MgZnMo2N4 (P-3m1)

The starting structure is a calculated one from the Open Quantum Materials Database.

Structure relaxed by r2SCAN in the program VASP. Also run on that structure: the hybrid HSE06 (VASP) and RPA@r2SCAN (VASP). Relaxed separately: PBEsol (Quantum ESPRESSO).

Computing times, on virtual CPUs of a shared Intel Xeon server
Method | k-points | One run
r2SCAN (VASP) | 15×15×4 | not given
r2SCAN (GPAW) | 15×15×4 | 4.8 min on 8 CPUs
PBEsol (Quantum ESPRESSO) | 15×15×4 | not given
r2SCAN+rVV10 (VASP) | 15×15×4 | not given
HSE06 (VASP) | 14×14×4 | not given
RPA@r2SCAN (VASP) | n/a | not given
PBEsol+DMFT (w2dynamics) | 18×18×4 | not given
One run is the wall time to compute the 8-atom cell from scratch, at fixed geometry with those k-points, plus any analysis of its bands, orbitals and charges, which differs between methods. HSE06 (VASP) takes its exact exchange from every second k-point along each axis. The RPA's time for a cell covers about twenty starts of its program, on the primitive cell and several k-meshes, which count as one run. DMFT's k-points and times are for primitive cells, which can have fewer atoms, and one run covers its bands and all the iterations of its loop.

The RPA's numerical error is about 5 meV per atom in a crystal with a clear gap and 15 in one without, or at times three times that, so it doesn't resolve smaller differences.

The crystal is trigonal (P-3m1). Its primitive cell in POSCAR format:
MgZnMo2N4
1.0
2.9024 0 0
-1.4512 2.5135 0
0 0 10.8326
N Mg Zn Mo
4 1 1 2
Direct
0.3333 0.6667 0.1289
0.6667 0.3333 0.8711
0.3333 0.6667 0.3694
0.6667 0.3333 0.6306
0 0 0
0 0 0.5
0 0 0.2499
0 0 0.7501

At 0 K, the machine-learned potential PET-OMat-S finds no imaginary vibration in a supercell of 32 atoms.

Property | Method and value
Band gap (eV) | r2SCAN gives 0.88, HSE06 gives 1.39, PBEsol gives 0.64
Formation energy (eV/atom) | r2SCAN gives −0.735, PBEsol gives −0.715, RPA@r2SCAN gives −0.602
Volume per atom (Å³) | r2SCAN gives 9.88, PBEsol gives 9.74
Harmonic-mean electron mass (m_e) | r2SCAN gives 0.709, PBEsol gives 0.678
Harmonic-mean hole mass (m_e) | r2SCAN gives 0.65, PBEsol gives 0.66

In r2SCAN the gap is indirect; the valence edge is mainly Mo d and N p; the conduction edge is mainly Mo d. Dynamical mean-field theory (PBEsol+DMFT in w2dynamics; U = 3.7 eV and J = 0.53 eV on Mo d; a static U of 6 eV on N p) describes the paramagnet at 600 K. Such results depend on U and J, and a gap is typically 0.6 eV off. The paramagnet is an insulator, whose gap is set by a wide band with few states. It has a gap of about 1.1 eV and no large unscreened d moment.